Crystal record: CsKNb2O6 (R3m)

CsKNb2O6 was modelled from KNbO3 (R3m) by replacing 50% of the K by Na in an ordered pattern, then replacing Na by Cs.

We optimised the atoms and lattice with plane-wave r2SCAN in our DFT code, keeping the symmetry. We then ran the hybrid HSE06 (VASP) on the result. For comparison we relaxed it with PBEsol (our DFT code).

Computing times, on virtual CPUs of a shared AMD EPYC server
Method | k-points | One run
r2SCAN (our DFT code) | 6×6×6 | 37 s on 1 CPU
PBEsol (our DFT code) | 6×6×6 | 31 s on 1 CPU
M11-L (VASP) | 6×6×6 | not given
r2SCAN+D3(BJ)-ATM (our DFT code) | 6×6×6 | 32 s on 1 CPU
HSE12s (our DFT code) | 3×3×3 | 36 s on 1 CPU
HSE06 (VASP) | 3×3×3 | not given
One run is the wall time to compute the 10-atom cell from scratch, at fixed geometry with those k-points, plus any analysis of its bands, orbitals and charges, which differs between methods.

Band gap (eV): r2SCAN gives 3.23, HSE06 gives 4.22, PBEsol gives 2.62
Formation energy (eV/atom): r2SCAN gives −2.644, PBEsol gives −2.489
Volume per atom (Å³): r2SCAN gives 14.13, PBEsol gives 13.77
Mean static permittivity: r2SCAN gives 16.5, PBEsol gives 21.4
Harmonic-mean electron mass (m_e): r2SCAN gives 1.484, PBEsol gives 1.170
Mean electronic permittivity: r2SCAN gives 4.58, PBEsol gives 5.23

In r2SCAN the gap is nearly direct; the valence edge is mainly O p; the conduction edge is mainly Nb d.

At 0 K, r2SCAN finds no imaginary vibration at the zone centre, though PBEsol finds it unstable against strain.

The crystal is trigonal (R3m). Its primitive cell in POSCAR format:
CsKNb2O6
1.0
-2.9166 5.0516 0
2.9166 5.0516 0
0 -3.3678 -4.7951
O Cs K Nb
6 1 1 2
Direct
0.5019 0.9848 0.4714
0.9988 0.4845 0.9678
0.9848 0.9848 0.4714
0.4845 0.4845 0.9678
0.9848 0.5019 0.4714
0.4845 0.9988 0.9678
0.9992 0.9992 0.9977
0.5022 0.5022 0.5065
0.7598 0.7598 0.2793
0.2595 0.2595 0.7786

Nb has 6 O at 1.87 to 2.29 Å.